Relaxed structures: InTe

In InTe, every Te atom was replaced by P, S or Se. Each began in the structure of InTe, and the atoms and the lattice relaxed within its symmetry.

InS (Fm-3m), unstable to distortion according to a learned potential, relaxed in PBE (VASP):
{"group": "Fm-3m", "cell": {"a": 5.692}, "sites": [["In", "4a", 0, 0, 0], ["S", "4b", 0, 0, 0.5]]}
